Ti4CrAlN2 (P-6m2)

The starting structure is that of Ti2AlN (P6_3/mmc), with 1/2 of the Al replaced by Cr in one ordered arrangement.

Structure relaxed by PBEsol in the program Quantum ESPRESSO. Also run on that structure: r2SCAN (VASP) and all-electron revPBE (Elk). Relaxed separately: the machine-learned potential MACE-MPA-0.

Computing times, on virtual CPUs of a shared server
Method | k-points | One run
PBEsol (Quantum ESPRESSO) | 15×15×3 | 2.9 min on 8 CPUs
revPBE (Elk) | 15×15×3 | not given
r2SCAN (VASP) | 15×15×3 | not given
MACE-MPA-0 | n/a | under 1 s on 1 CPU
One run is the wall time to compute the 8-atom cell from scratch, at fixed geometry with those k-points, plus any analysis of its bands, orbitals and charges, which differs between methods.

The density of states is a broadened average over interpolated bands, and can be 20% or more from the value at the Fermi level itself. The spins were started parallel, and another order may lie lower. A review of the runs doubts the spin moment per atom and density of states from revPBE (Elk), as a missing or small moment may come from starting with too little spin, or none.

data_Ti4CrAlN2
_symmetry_space_group_name_H-M 'P-6m2'
_symmetry_Int_Tables_number 187
_cell_length_a 2.934
_cell_length_b 2.934
_cell_length_c 13.423
_cell_angle_alpha 90
_cell_angle_beta 90
_cell_angle_gamma 120
loop_
_atom_site_label
_atom_site_fract_x
_atom_site_fract_y
_atom_site_fract_z
N1 0.3333 0.6667 0.2476
Al1 0.6667 0.3333 0.5
Ti1 0.6667 0.3333 0.1582
Ti2 0 0 0.3336
Cr1 0 0 0

At 0 K, MACE-MPA-0 finds no imaginary vibration in a supercell of 32 atoms.

Property | Method and value
Formation energy (eV/atom) | PBEsol gives −1.068, MACE-MPA-0 gives −0.990
Spin moment per atom (μB) | PBEsol gives 0.29, r2SCAN gives 0.35, revPBE gives 0.00
Volume per atom (Å³) | PBEsol gives 12.51, MACE-MPA-0 gives 12.85
Bulk modulus (GPa) | MACE-MPA-0 gives 154
Density of states at E_F (states/eV per atom) | PBEsol gives 0.68, r2SCAN gives 0.54, revPBE gives 1.01

It has no band gap in PBEsol, and the states at the Fermi level are mainly Ti d and Cr d.